Orthorhombic Sr2ZnCuO4 from first principles

Sr2ZnCuO4 was derived from BaZnO2 (Cmcm) by replacing Ba by Sr, then replacing 50% of the Zn by Cu in an ordered pattern.

Method
Structure relaxed by r2SCAN in our DFT code. Also run on that structure: PBEsol+SOC (VASP). Relaxed separately: PBEsol (our DFT code).

Computing times, on virtual CPUs of a shared AMD EPYC server
Method | k-points | One run
r2SCAN (our DFT code) | 11×11×6 | 4.2 min on 1 CPU
PBEsol (our DFT code) | 11×11×6 | 2.7 min on 1 CPU
PBEsol+SOC (VASP) | 11×11×6 | not given
r2SCAN (our DFT code, second run) | 11×11×6 | 2.4 min on 4 CPUs
HSE06 (our DFT code) | 10×10×6 | 98 s on 12 CPUs
HISS (our DFT code) | 10×10×6 | 1.8 min on 12 CPUs
PBEsol+DMFT (w2dynamics) | 10×6×10 | not given
One run is the wall time to compute the 8-atom cell from scratch, at fixed geometry with those k-points, plus any analysis of its bands, orbitals and charges, which differs between methods. DMFT's k-points and times are for primitive cells, which can have fewer atoms, and one run covers its bands and all the iterations of its loop.

r2SCAN tends to overstate a metal's moments. r2SCAN often misses the gap of magnetic compounds like this one. The density of states is a broadened average over interpolated bands, and can be 20% or more from the value at the Fermi level itself. Bulk Sr2ZnCuO4 was computed with parallel spins. At its relaxed geometry under PBEsol, the lower of two antiparallel starts ends within 15 meV per magnetic atom, so the true order is left open.

Structure
The crystal is orthorhombic (Amm2). Its primitive cell in POSCAR format:
Sr2ZnCuO4
1.0
1.6659 -5.7257 0
1.6659 5.7257 0
0 0 5.7048
O Cu Zn Sr
4 1 1 2
Direct
0.0008 0.9992 0.5004
0.0008 0.9992 0.9996
0.2904 0.7096 0.75
0.7082 0.2918 0.25
0.8821 0.1179 0.75
0.1178 0.8822 0.25
0.6209 0.3791 0.75
0.3792 0.6208 0.25

Properties
Property | r2SCAN | PBEsol | PBEsol+SOC
Formation energy (eV/atom) | −2.036 | −1.884 | n/a
Spin moment per atom (μB) | 0.12 | 0.12 | 0.11
Volume per atom (Å³) | 13.60 | 13.38 | n/a
Density of states within 0.4 eV of E_F (states/eV per atom) | 0.30 | 0.45 | 0.45

It has no band gap in r2SCAN, and the states at the Fermi level are mainly Cu d and O p. Dynamical mean-field theory (PBEsol+DMFT in w2dynamics; U = 9.4 eV and J = 0.98 eV on Cu d; a static U of 8 eV on O p) describes the paramagnet at 600 K. Such results depend on U and J, and a gap is typically 0.6 eV off. The paramagnet is an insulator, whose states are 24% Cu d just below the gap and 89% just above. It has a gap of about 3.8 eV and unscreened d moments of up to 0.9 μB.

Stability
At 0 K, r2SCAN finds no imaginary vibration at the zone centre, though PBEsol finds a vibration that is very soft or unstable. Its r2SCAN energy of mixing from SrZnO2 and SrCuO2 in the Cmcm structure is +24 meV/atom.